Relaxed structures: PtNiTe2

One point defect at a time was put into PtNiTe2: Ni vacancy; Te-on-Pt antisite; Te interstitial. The perfect cell has 28 atoms. Its lattice was held, and the atoms relaxed.

PtNiTe2 (R3m), relaxed in PBE+D3(BJ) (VASP):
{"group": "R3m", "cell": {"a": 3.886, "c": 18.983}, "sites": [["Ni", "3a", 0, 0, 0.3711], ["Pt", "3a", 0, 0, 0.6363], ["Te", "3a", 0, 0, 0.0938], ["Te", "3a", 0, 0, 0.8989]]}

A neutral Ni vacancy in PtNiTe2 (R3m), 28-atom cell, relaxed in PBE+D3(BJ) (VASP):
{"group": "R3", "cell": {"a": 10.281, "c": 18.983}, "sites": [["Ni", "9b", 0.0523, 0.808, 0.4641], ["Ni", "9b", 0.1466, 0.4232, 0.7982], ["Pt", "3a", 0, 0, 0.0656], ["Pt", "9b", 0.0342, 0.8479, 0.7392], ["Pt", "9b", 0.1478, 0.4251, 0.0633], ["Te", "3a", 0, 0, 0.3258], ["Te", "3a", 0, 0, 0.5154], ["Te", "9b", 0.0152, 0.7766, 0.006], ["Te", "9b", 0.0602, 0.8192, 0.1902], ["Te", "9b", 0.1294, 0.418, 0.3206], ["Te", "9b", 0.153, 0.4439, 0.5162]]}

A neutral Te-on-Pt antisite in PtNiTe2 (R3m), 28-atom cell, relaxed in PBE+D3(BJ) (VASP):
{"group": "R3", "cell": {"a": 10.281, "c": 18.983}, "sites": [["Ni", "3a", 0, 0, 0.7979], ["Ni", "9b", 0.0486, 0.8143, 0.4672], ["Ni", "9b", 0.1466, 0.426, 0.8013], ["Pt", "9b", 0.0409, 0.8041, 0.7311], ["Pt", "9b", 0.1397, 0.4247, 0.0662], ["Te", "3a", 0, 0, 0.0684], ["Te", "3a", 0, 0, 0.3312], ["Te", "3a", 0, 0, 0.5268], ["Te", "9b", 0.0537, 0.8075, 0.1921], ["Te", "9b", 0.0541, 0.7874, 0.984], ["Te", "9b", 0.1378, 0.4316, 0.3279], ["Te", "9b", 0.145, 0.43, 0.5222]]}

A neutral Te interstitial in PtNiTe2 (R3m), 28-atom cell, relaxed in PBE+D3(BJ) (VASP):
29
Lattice="-5.8289 1.1218 6.3275 -3.8859 -4.4871 -6.3275 1.943 -5.6089 6.3275" pbc="T T T"
Te -4.004 -4.971 -4.313
Te -5.835 -3.384 -2.072
Te -4.064 -6.79 -1.951
Te -2.029 -3.214 -1.897
Pt -5.968 -5.579 -0.669
Pt -2.079 -5.491 -0.733
Pt -4.031 -2.227 -0.588
Te -2.107 -7.755 0.607
Ni -4.006 -4.508 0.646
Ni -7.796 -4.388 0.68
Ni -1.999 -1.231 0.656
Te -2.051 -3.473 1.75
Te -5.819 -3.281 1.759
Ni -8.052 -2.066 1.944
Te -4.303 -6.528 2.034
Te -3.943 -2.228 4.232
Te -2.053 -5.643 4.305
Te -5.892 -5.479 4.345
Pt -5.724 -7.769 5.644
Pt -5.799 -1.069 5.64
Pt -0.101 -4.626 5.664
Pt -3.921 -4.405 5.65
Ni -5.907 -3.302 6.908
Ni -1.989 -3.334 6.959
Ni -3.909 -6.607 7.065
Te -1.893 -5.559 8.03
Te -3.937 -2.181 7.973
Te -5.494 -5.24 8.351
Te -3.817 -4.432 10.681
